Relaxed structures: ZrSiO4

In ZrSiO4, one Zr atom in 8 was replaced by Li, Cr or Re. All runs used one cell of 48 atoms, in which the atoms and the lattice relaxed.

Li substituting for Zr in ZrSiO4 (I41/a), 1 in 8, spin-polarized, relaxed in r2SCAN:
{"group": "I-4", "cell": {"a": 6.696, "c": 21.244}, "sites": [["Li", "2a", 0, 0, 0], ["O", "8g", 0.0371, 0.702, 0.6643], ["O", "8g", 0.0402, 0.1943, 0.4134], ["O", "8g", 0.0445, 0.6973, 0.1645], ["O", "8g", 0.0484, 0.2076, 0.9111], ["O", "8g", 0.0499, 0.7932, 0.7878], ["O", "8g", 0.0501, 0.791, 0.289], ["O", "8g", 0.055, 0.2969, 0.0419], ["O", "8g", 0.0555, 0.2933, 0.5366], ["Si", "4e", 0, 0, 0.2514], ["Si", "4f", 0, 0.5, 0.0019], ["Si", "8g", 0.2459, 0.2461, 0.3735], ["Zr", "2b", 0, 0, 0.5], ["Zr", "2c", 0, 0.5, 0.25], ["Zr", "2d", 0, 0.5, 0.75], ["Zr", "8g", 0.24, 0.7583, 0.8752]]}

Li substituting for Zr in ZrSiO4 (I41/a), 1 in 8, spin-polarized, relaxed in PBEsol:
{"group": "I-4", "cell": {"a": 6.695, "c": 21.062}, "sites": [["Li", "2a", 0, 0, 0], ["O", "8g", 0.0363, 0.7022, 0.6649], ["O", "8g", 0.0388, 0.1935, 0.4138], ["O", "8g", 0.0441, 0.6981, 0.1655], ["O", "8g", 0.0467, 0.2086, 0.9117], ["O", "8g", 0.0501, 0.7922, 0.7883], ["O", "8g", 0.0501, 0.79, 0.2899], ["O", "8g", 0.0523, 0.2964, 0.0431], ["O", "8g", 0.0539, 0.2921, 0.5374], ["Si", "4e", 0, 0, 0.2516], ["Si", "4f", 0, 0.5, 0.0026], ["Si", "8g", 0.246, 0.2463, 0.3738], ["Zr", "2b", 0, 0, 0.5], ["Zr", "2c", 0, 0.5, 0.25], ["Zr", "2d", 0, 0.5, 0.75], ["Zr", "8g", 0.2406, 0.7589, 0.876]]}

Cr substituting for Zr in ZrSiO4 (I41/a), 1 in 8, spin-polarized, relaxed in r2SCAN:
48
Lattice="4.6855 4.7303 0 -4.7055 4.7503 0 4.6955 -0.01 10.5179" pbc="T T T"
Zr -0.005 0.02 0.02
Si 2.349 2.393 0.032
Zr -0.014 4.725 0.02
Si 2.317 7.083 0.032
O -1.146 1.613 0.841
O 1.127 3.132 0.841
O -1.094 6.42 0.855
O 1.055 7.806 0.855
O 1.147 0.756 1.791
O -1.166 3.989 1.791
O 3.576 3.974 1.854
O 1.091 5.501 1.854
Cr -0.019 7.113 2.367
Zr -0.009 2.373 2.646
Si -2.362 4.748 2.636
Si 2.333 4.738 2.663
O -1.545 6.02 3.352
O 1.506 8.205 3.352
O 1.58 3.513 3.457
O 3.087 5.962 3.457
O 0.784 1.214 4.42
O -0.803 3.531 4.42
O 3.923 3.541 4.476
O 0.744 5.934 4.476
Zr 2.4 2.389 5.235
Zr 2.267 7.087 5.235
Si -0.021 4.726 5.253
Si 4.687 4.749 5.253
O 1.189 3.968 6.083
O 5.899 3.989 6.074
O -1.232 5.486 6.074
O 3.477 5.508 6.083
O 3.468 3.113 7.097
O 1.199 6.362 7.097
O 5.9 6.35 7.088
O 3.452 7.855 7.088
Si 4.686 2.363 7.903
Zr 2.333 4.738 7.889
Zr 7.029 4.728 7.878
Si 4.676 7.103 7.889
O 3.955 1.143 8.729
O 0.726 3.596 8.724
O 5.417 3.583 8.729
O 3.94 5.88 8.724
O 3.042 3.584 9.746
O 7.775 3.595 9.729
O 1.625 5.891 9.746
O 6.283 5.86 9.729

Cr substituting for Zr in ZrSiO4 (I41/a), 1 in 8, spin-polarized, relaxed in PBEsol:
48
Lattice="4.6825 4.7257 0 -4.7016 4.7447 0 4.692 -0.0095 10.4429" pbc="T T T"
Zr -0.002 0.018 0.02
Si 2.348 2.39 0.034
Zr -0.016 4.722 0.02
Si 2.316 7.076 0.034
O -1.142 1.599 0.846
O 1.123 3.141 0.846
O -1.084 6.406 0.86
O 1.047 7.804 0.86
O 1.148 0.765 1.768
O -1.166 3.975 1.768
O 3.58 3.96 1.834
O 1.084 5.505 1.834
Cr -0.019 7.105 2.361
Zr -0.009 2.37 2.623
Si -2.36 4.742 2.631
Si 2.332 4.733 2.648
O -1.53 6.025 3.336
O 1.492 8.185 3.336
O 1.567 3.506 3.444
O 3.097 5.96 3.444
O 0.798 1.21 4.373
O -0.817 3.53 4.373
O 3.91 3.533 4.427
O 0.754 5.933 4.427
Zr 2.395 2.385 5.199
Si -0.02 4.724 5.212
Si 4.684 4.742 5.212
Zr 2.269 7.08 5.199
O 1.19 3.955 6.049
O 5.898 3.975 6.04
O -1.233 5.491 6.04
O 3.474 5.511 6.049
O 3.461 3.12 7.035
O 1.203 6.346 7.035
O 5.901 6.335 7.024
O 3.446 7.856 7.024
Si 4.683 2.36 7.844
Zr 2.332 4.733 7.833
Zr 7.024 4.723 7.824
Si 4.673 7.096 7.828
O 3.944 1.138 8.676
O 0.734 3.594 8.673
O 5.422 3.583 8.676
O 3.93 5.871 8.673
O 7.778 3.596 9.649
O 6.27 5.851 9.649
O 3.048 3.584 9.665
O 1.616 5.882 9.665

Re substituting for Zr in ZrSiO4 (I41/a), 1 in 8, spin-polarized, relaxed in r2SCAN:
{"group": "I-4", "cell": {"a": 6.694, "c": 20.895}, "sites": [["O", "8g", 0.0406, 0.199, 0.4141], ["O", "8g", 0.0422, 0.7003, 0.1636], ["O", "8g", 0.0431, 0.1984, 0.9178], ["O", "8g", 0.0457, 0.6971, 0.6626], ["O", "8g", 0.0497, 0.293, 0.5379], ["O", "8g", 0.051, 0.7921, 0.7894], ["O", "8g", 0.0513, 0.2899, 0.0409], ["O", "8g", 0.052, 0.793, 0.2889], ["Re", "2a", 0, 0, 0], ["Si", "4e", 0, 0, 0.2498], ["Si", "4f", 0, 0.5, 0.0015], ["Si", "8g", 0.2473, 0.7499, 0.1232], ["Zr", "2b", 0, 0, 0.5], ["Zr", "2c", 0, 0.5, 0.25], ["Zr", "2d", 0, 0.5, 0.75], ["Zr", "8g", 0.2485, 0.2509, 0.6243]]}

Re substituting for Zr in ZrSiO4 (I41/a), 1 in 8, spin-polarized, relaxed in PBEsol:
{"group": "I-4", "cell": {"a": 6.687, "c": 20.759}, "sites": [["O", "8g", 0.0388, 0.2, 0.4146], ["O", "8g", 0.0405, 0.7011, 0.1642], ["O", "8g", 0.0414, 0.1988, 0.9187], ["O", "8g", 0.0451, 0.6976, 0.663], ["O", "8g", 0.0487, 0.2916, 0.5384], ["O", "8g", 0.0501, 0.288, 0.0415], ["O", "8g", 0.0503, 0.7906, 0.7899], ["O", "8g", 0.0515, 0.7918, 0.2894], ["Re", "2a", 0, 0, 0], ["Si", "4e", 0, 0, 0.2497], ["Si", "4f", 0, 0.5, 0.0017], ["Si", "8g", 0.2464, 0.75, 0.123], ["Zr", "2b", 0, 0, 0.5], ["Zr", "2c", 0, 0.5, 0.25], ["Zr", "2d", 0, 0.5, 0.75], ["Zr", "8g", 0.2478, 0.251, 0.6244]]}
